LiAg2BN2 (I4/mmm)

The starting structure is that of KNa2BN2 (I4/mmm), with Na replaced by Ag and K replaced by Li.

How was it computed?
The geometry is from PBEsol (VASP, 520 eV cutoff) under symmetry constraints. Values from the machine-learned potential PET-OMat-S follow a separate relaxation.

Computing times, on virtual CPUs of a shared server
Method | k-points | One run
PBEsol (VASP) | 9×9×9 | 55 s on 1 CPU
rSCAN (VASP) | 9×9×9 | 3.1 min on 2 CPUs
PET-OMat-S | n/a | under 1 s on 1 CPU
One run is the wall time to compute the 6-atom cell from scratch, at fixed geometry with those k-points, plus any analysis of its bands, orbitals and charges, which differs between methods.

A machine-learned potential finds that this structure, once disturbed, distorts and gains at least 187 meV per atom. The density of states is a broadened average over interpolated bands, and can be 20% or more from the value at the Fermi level itself.

Where are the atoms?
The crystal is tetragonal (I4/mmm). Its primitive cell in extended XYZ format, in Å:
6
Lattice="0 -3.9388 0 -3.9388 0 0 1.9694 -1.9694 -5.2699" pbc="T T T"
Li -1.969 -1.969 0
B 0 0 0
N 0 -3.939 -1.343
N -1.969 -1.969 -3.927
Ag 0 -1.969 -2.635
Ag -1.969 -3.939 -2.635

What is known of its stability?
At 0 K, PET-OMat-S finds it unstable, with imaginary vibration at the zone centre (down to 189i cm⁻¹). In PBEsol it is unstable against its elements.

What does the calculation predict?
Formation energy (eV/atom): PBEsol gives 0.173, PET-OMat-S gives 0.144
Volume per atom (Å³): PBEsol gives 13.63, PET-OMat-S gives 14.25
Density of states at E_F (states/eV per atom): PBEsol gives 0.20

It has no band gap in PBEsol, and the states at the Fermi level are mainly N p and Ag d.